Relaxed structures: Au3In3N2Sb2

Hydrostatic pressure was applied to Au3In3N2Sb2. The atoms and the lattice relaxed at each pressure.

Au3In3N2Sb2 (P4mm), at 0.5 GPa, relaxed in PBEsol (VASP):
{"group": "P4mm", "cell": {"a": 4.298, "c": 10.814}, "sites": [["Au", "1b", 0.5, 0.5, 0.5108], ["Au", "2c", 0, 0.5, 0.7369], ["In", "1b", 0.5, 0.5, 0.9415], ["In", "2c", 0, 0.5, 0.25], ["N", "1b", 0.5, 0.5, 0.3188], ["N", "1b", 0.5, 0.5, 0.7062], ["Sb", "1a", 0, 0, 0.0527], ["Sb", "1a", 0, 0, 0.4962]]}

Au3In3N2Sb2 (P4mm), at 1 GPa, relaxed in PBEsol (VASP):
{"group": "P4mm", "cell": {"a": 4.292, "c": 10.764}, "sites": [["Au", "1b", 0.5, 0.5, 0.5109], ["Au", "2c", 0, 0.5, 0.7377], ["In", "1b", 0.5, 0.5, 0.9429], ["In", "2c", 0, 0.5, 0.2494], ["N", "1b", 0.5, 0.5, 0.3182], ["N", "1b", 0.5, 0.5, 0.707], ["Sb", "1a", 0, 0, 0.0509], ["Sb", "1a", 0, 0, 0.496]]}

Au3In3N2Sb2 (P4mm), at 2 GPa, relaxed in PBEsol (VASP):
{"group": "P4mm", "cell": {"a": 4.281, "c": 10.673}, "sites": [["Au", "1b", 0.5, 0.5, 0.511], ["Au", "2c", 0, 0.5, 0.739], ["In", "1b", 0.5, 0.5, 0.9454], ["In", "2c", 0, 0.5, 0.2484], ["N", "1b", 0.5, 0.5, 0.317], ["N", "1b", 0.5, 0.5, 0.7084], ["Sb", "1a", 0, 0, 0.0478], ["Sb", "1a", 0, 0, 0.4957]]}
